Computed properties of Fe2GaBi (Pmn21)

Fe2GaBi was modelled from Fe2AlBi (P21; itself made from CoGe by substitution) by replacing Al by Ga.

Structure relaxed by PBEsol in the program VASP. Also run on that structure: SCAN (VASP). Relaxed separately: the machine-learned potential PET-OMat-S.

Computing times, on virtual CPUs of a shared server
Method | k-points | One run
PBEsol (VASP) | 6×7×9 | 2.5 min on 8 CPUs
SCAN (VASP) | 6×7×9 | 6.5 min on 8 CPUs
PET-OMat-S | n/a | under 1 s on 1 CPU
One run is the wall time to compute the 8-atom cell from scratch, at fixed geometry with those k-points, plus any analysis of its bands, orbitals and charges, which differs between methods.

The density of states is a broadened average over interpolated bands, and can be 20% or more from the value at the Fermi level itself. The spins were started parallel, and another order may lie lower.

The crystal is orthorhombic (Pmn21). Its primitive cell in POSCAR format:
Fe2GaBi
1.0
6.0822 0 -0.0037
0 5.2064 0
0.0025 0 4.0699
Ga Fe Bi
2 4 2
Direct
0.5906 0.1099 0.75
0.4094 0.6099 0.25
0.719 0.8882 0.25
0.6569 0.6283 0.75
0.281 0.3882 0.75
0.3431 0.1283 0.25
0.9114 0.3736 0.25
0.0886 0.8736 0.75

Property | PBEsol | PET-OMat-S | SCAN
Formation energy (eV/atom) | 0.132 | 0.169 | n/a
Spin moment per atom (μB) | 1.04 | n/a | 1.27
Volume per atom (Å³) | 16.11 | 17.23 | n/a
Bulk modulus (GPa) | n/a | 78 | n/a
Density of states at E_F (states/eV per atom) | 0.81 | n/a | 0.59

It has no band gap in PBEsol, and the states at the Fermi level are mainly Fe d.

At 0 K, PET-OMat-S finds no imaginary vibration in a supercell of 64 atoms. In PBEsol it is unstable against its elements.